TiP4 (C2/c)

This crystal was built from CrP4 (C2/c) by replacing Cr by Ti.

How was it computed?
Our DFT code relaxed the cell in r2SCAN, with our DFT code's soft PAW datasets, plane waves to 500 eV, Gaussian smearing of 0.1 eV. A copy was also relaxed with the hybrid HSE06 (our DFT code) and PBEsol (our DFT code).

Computing times, on virtual CPUs of a shared AMD EPYC server
Method | k-points | One run
r2SCAN (our DFT code) | 7×7×6 | 82 s on 1 CPU
r2SCAN (VASP) | 7×7×6 | not given
PBEsol (our DFT code) | 7×7×6 | 39 s on 1 CPU
r2SCAN (our DFT code, second run) | 7×7×6 | 41 s on 1 CPU
MS0 (VASP) | 7×7×6 | not given
HSE06 (our DFT code) | 7×7×6 | 62 s on 6 CPUs
PBEsol+DMFT (w2dynamics) | 8×6×8 | not given
One run is the wall time to compute the 10-atom cell from scratch, at fixed geometry with those k-points, plus any analysis of its bands, orbitals and charges, which differs between methods. DMFT's k-points and times are for primitive cells, which can have fewer atoms, and one run covers its bands and all the iterations of its loop.

The formation energy's elemental references include orthorhombic P. HSE06 tends to make a metal's bands too wide and its moments too large, so a GGA is often nearer to measurement. The density of states is a broadened average over interpolated bands, and can be 20% or more from the value at the Fermi level itself.

Where are the atoms?
The crystal is monoclinic (C2/c). Its primitive cell in POSCAR format:
TiP4
1.0
2.6863 -5.6632 -0.0437
2.6863 5.6632 -0.0437
-2.1843 0 5.6861
P Ti
8 2
Direct
0.9488 0.4943 0.3133
0.0512 0.5057 0.6867
0.5057 0.0512 0.1867
0.4943 0.9488 0.8133
0.8147 0.6287 0.8204
0.1853 0.3713 0.1796
0.3713 0.1853 0.6796
0.6287 0.8147 0.3204
0.9367 0.0633 0.75
0.0633 0.9367 0.25

What is known of its stability?
At 0 K, the machine-learned potential MACE-MPA-0 finds no imaginary vibration in a supercell of 80 atoms.

What does the calculation predict?
Property | Method and value
Formation energy (eV/atom) | r2SCAN gives −0.483, HSE06 gives −0.463, PBEsol gives −0.488
Volume per atom (Å³) | r2SCAN gives 17.19, HSE06 gives 16.86, PBEsol gives 16.64
Density of states within 0.4 eV of E_F (states/eV per atom) | r2SCAN gives 0.50, HSE06 gives 0.41, PBEsol gives 0.49

It has no band gap in r2SCAN, and the states at the Fermi level are mainly Ti d. It has none in HSE06 either. Dynamical mean-field theory (PBEsol+DMFT in w2dynamics; U = 3.7 eV and J = 0.57 eV on Ti d; a static U of 2 eV on P p) describes the paramagnet at 600 K. Such results depend on U and J, and some true Mott insulators stay metals. The paramagnet is a Fermi liquid. It has a mass enhancement of 1.3 and no large unscreened d moment.